Relaxed structures: Mg8Pt2Ni

Films of Mg8Pt2Ni with (110) faces were cut to different thicknesses. Each has the bulk's composition, and bare surfaces. Indices refer to the conventional cell of the ordered crystal (C2/m). The in-plane lattice was held at the bulk's, and all atoms relaxed.

Mg8Pt2Ni (C2/m), relaxed in PBEsol (VASP):
{"group": "C2/m", "cell": {"a": 15.169, "b": 4.464, "c": 6.267, "beta": 111.1}, "sites": [["Mg", "4i", 0.0212, 0.5, 0.7779], ["Mg", "4i", 0.1029, 0, 0.4368], ["Mg", "4i", 0.1614, 0, 0.938], ["Mg", "4i", 0.1946, 0.5, 0.2755], ["Ni", "2a", 0, 0, 0], ["Pt", "4i", 0.1811, 0.5, 0.6872]]}

The (110) surface of Mg8Pt2Ni (C2/m), 4.3 Å film, relaxed in r2SCAN (VASP):
11
Lattice="6.2648 0.0073 0 -2.7202 7.4105 0 0 0 17.077" pbc="T T F"
Mg 1.79 4.348 7.009
Mg -1.922 6.833 7.109
Mg 5.09 3.143 7.158
Mg 4.065 0.209 7.809
Pt -0.074 5.456 8.316
Ni 0.002 1.342 8.538
Pt 3.622 4.645 8.761
Mg 2.203 2.482 9.268
Mg -1.542 6.959 9.919
Mg -0.795 3.261 9.968
Mg 1.758 5.753 10.068

The (110) surface of Mg8Pt2Ni (C2/m), 4.3 Å film, relaxed in PBEsol (VASP):
11
Lattice="6.2675 0 0 -2.73 7.4199 0 0 0 17.077" pbc="T T F"
Mg 1.796 4.318 7.025
Mg -1.959 6.836 7.101
Mg 5.086 3.142 7.152
Mg 4.049 0.213 7.772
Pt -0.095 5.461 8.294
Ni 0 1.343 8.538
Pt 3.633 4.645 8.783
Mg 2.219 2.473 9.305
Mg -1.549 6.964 9.925
Mg -0.771 3.27 9.976
Mg 1.741 5.788 10.052

The (110) surface of Mg8Pt2Ni (C2/m), 8.5 Å film, relaxed in r2SCAN (VASP):
22
Lattice="6.2648 0.0073 0 -2.7202 7.4105 0 0 0 21.3342" pbc="T T F"
Mg 1.493 0.132 6.69
Pt 0.194 5.462 7.584
Mg 2.761 5.832 7.678
Mg 1.645 3.046 7.835
Mg 4.939 3.318 7.949
Ni -0.032 1.056 8.556
Mg 3.717 0.458 8.725
Mg -1.373 6.429 9.401
Pt 3.298 4.197 9.892
Mg 0.782 4.75 10.136
Mg 1.483 1.848 10.553
Mg 4.786 2.185 10.781
Mg 2.768 6.694 11.198
Pt 0.251 7.247 11.442
Mg -1.343 5.007 11.933
Mg 2.553 3.575 12.609
Ni 0.036 2.969 12.778
Mg 1.33 0.714 13.386
Mg 4.625 0.987 13.5
Mg 0.789 5.611 13.656
Pt 3.356 5.982 13.75
Mg 4.776 3.9 14.645

The (110) surface of Mg8Pt2Ni (C2/m), 8.5 Å film, relaxed in PBEsol (VASP):
22
Lattice="6.2675 0 0 -2.73 7.4199 0 0 0 21.3342" pbc="T T F"
Mg 1.497 0.133 6.694
Pt 0.182 5.46 7.59
Mg 2.76 5.825 7.667
Mg 1.631 3.048 7.836
Mg 4.925 3.303 7.943
Ni -0.038 1.053 8.571
Mg 3.726 0.432 8.728
Mg -1.387 6.437 9.406
Pt 3.292 4.196 9.896
Mg 0.776 4.761 10.136
Mg 1.486 1.855 10.555
Mg 4.782 2.174 10.779
Mg 2.761 6.688 11.198
Pt 0.246 7.253 11.439
Mg -1.343 5.011 11.928
Mg 2.541 3.597 12.606
Ni 0.038 2.976 12.763
Mg 1.342 0.726 13.391
Mg 4.637 0.981 13.499
Mg 0.778 5.624 13.668
Pt 3.356 5.989 13.744
Mg 4.77 3.896 14.64

The (110) surface of Mg8Pt2Ni (C2/m), 12.8 Å film, relaxed in r2SCAN (VASP):
33
Lattice="6.2648 0.0073 0 -2.7202 7.4105 0 0 0 25.5915" pbc="T T F"
Mg 1.485 0.175 6.702
Pt 0.133 5.476 7.541
Mg 2.738 5.787 7.589
Mg 1.627 3.027 7.846
Mg 4.886 3.306 7.848
Ni -0.021 1.092 8.569
Mg 3.732 0.351 8.784
Mg -1.481 6.39 9.426
Pt 3.274 4.21 9.889
Mg 0.729 4.757 10.004
Mg 1.616 1.795 10.612
Mg 4.935 2.27 10.599
Mg 2.796 6.78 11.424
Pt 0.189 7.025 11.453
Mg -1.256 4.85 12.175
Mg 2.228 4.004 12.406
Ni 0.003 2.684 12.796
Mg 4.043 1.371 13.185
Mg 1.262 0.517 13.417
Pt 3.362 5.761 14.139
Mg 0.755 6.005 14.168
Mg 1.337 3.104 14.993
Mg 4.655 3.579 14.979
Mg 5.542 0.618 15.588
Pt 2.997 1.165 15.703
Mg -1.233 6.388 16.165
Mg 2.539 5.024 16.808
Ni 0.027 4.275 17.022
Mg 1.385 2.068 17.743
Mg 4.644 2.348 17.745
Mg 0.813 6.999 18.003
Pt 3.418 7.309 18.051
Mg -1.478 5.193 18.889

The (110) surface of Mg8Pt2Ni (C2/m), 12.8 Å film, relaxed in PBEsol (VASP):
33
Lattice="6.2675 0 0 -2.73 7.4199 0 0 0 25.5915" pbc="T T F"
Mg 1.506 0.179 6.708
Pt 0.124 5.474 7.551
Mg 2.738 5.79 7.574
Mg 1.608 3.04 7.842
Mg 4.869 3.295 7.846
Ni -0.025 1.092 8.57
Mg 3.747 0.324 8.802
Mg -1.499 6.4 9.434
Pt 3.265 4.209 9.89
Mg 0.724 4.773 10.015
Mg 1.617 1.802 10.604
Mg 4.935 2.263 10.597
Mg 2.787 6.768 11.446
Pt 0.178 7.036 11.456
Mg -1.265 4.85 12.174
Mg 2.223 3.995 12.41
Ni 0 2.686 12.796
Mg 4.044 1.377 13.181
Mg 1.265 0.521 13.418
Pt 3.36 5.756 14.136
Mg 0.75 6.024 14.146
Mg 1.332 3.109 14.994
Mg 4.651 3.569 14.987
Mg 5.544 0.599 15.576
Pt 3.002 1.163 15.701
Mg -1.231 6.392 16.157
Mg 2.52 5.048 16.789
Ni 0.025 4.28 17.022
Mg 1.399 2.077 17.745
Mg 4.659 2.332 17.749
Mg 0.799 7.002 18.017
Pt 3.413 7.318 18.04
Mg -1.506 5.192 18.884
